Computed properties of Ti4CSb2 (I4/mmm)

The starting structure is a calculated one from the Alexandria database (agm001077314).

Method
We optimised the atoms and lattice with plane-wave r2SCAN in our DFT code, keeping the symmetry. We then ran the hybrid HSE06 (our DFT code) on the result. For comparison we relaxed it with PBEsol (our DFT code).

Computing times, on virtual CPUs of a shared AMD EPYC server
Method | k-points | One run
r2SCAN (our DFT code) | 9×9×9 | 48 s on 1 CPU
r2SCAN (VASP) | 9×9×9 | not given
PBEsol (our DFT code) | 9×9×9 | 27 s on 1 CPU
MS-PBEl (VASP) | 9×9×9 | not given
r2SCAN+SOC (our DFT code) | 9×9×9 | 97 s on 2 CPUs
HSE06 (our DFT code) | 9×9×9 | 98 s on 12 CPUs
PBEsol+DMFT (w2dynamics) | 8×8×8 | not given
One run is the wall time to compute the 7-atom cell from scratch, at fixed geometry with those k-points, plus any analysis of its bands, orbitals and charges, which differs between methods. DMFT's k-points and times are for primitive cells, which can have fewer atoms, and one run covers its bands and all the iterations of its loop.

The formation energy's elemental references include diamond-cubic C. HSE06 tends to make a metal's bands too wide and its moments too large, so a GGA is often nearer to measurement. The density of states is a broadened average over interpolated bands, and can be 20% or more from the value at the Fermi level itself.

Structure
The crystal is tetragonal (I4/mmm). Its primitive cell in JSON:
{"lattice_angstrom": [[0.0, -4.1423, 0.0], [-4.1423, 0.0, 0.0], [2.0712, -2.0712, -7.0574]], "species": ["C", "Ti", "Ti", "Ti", "Ti", "Sb", "Sb"], "fractional": [[0.0, 0.0, 0.0], [0.5, 0.0, 0.0], [0.0, 0.5, 0.0], [0.1508, 0.8492, 0.6984], [0.8492, 0.1508, 0.3016], [0.3513, 0.6487, 0.2974], [0.6487, 0.3513, 0.7026]]}

Properties
Property | Method and value
Formation energy (eV/atom) | r2SCAN gives −0.677, PBEsol gives −0.648
Volume per atom (Å³) | r2SCAN gives 17.30, PBEsol gives 16.83
Bulk modulus (GPa) | PBEsol gives 124
Density of states at E_F (states/eV per atom) | r2SCAN gives 0.90, HSE06 gives 0.64, PBEsol gives 0.94
Shear modulus (GPa) | PBEsol gives 42
Debye temperature from elasticity (K) | PBEsol gives 337

It has no band gap in r2SCAN, and the states at the Fermi level are mainly Ti d. It has none in HSE06 either. Dynamical mean-field theory (PBEsol+DMFT in w2dynamics; U = 3.7 eV and J = 0.57 eV on Ti d; a static U of 2 eV on Sb p) describes the paramagnet at 600 K. Such results depend on U and J, and some true Mott insulators stay metals. The paramagnet is a Fermi liquid. It has a mass enhancement of 1.3 and no large unscreened d moment.

Stability
At 0 K, PBEsol finds no imaginary vibration at the zone centre, though the machine-learned potential PET-OMAD-S finds it unstable, with imaginary vibration in a supercell of 28 atoms (down to 44i cm⁻¹).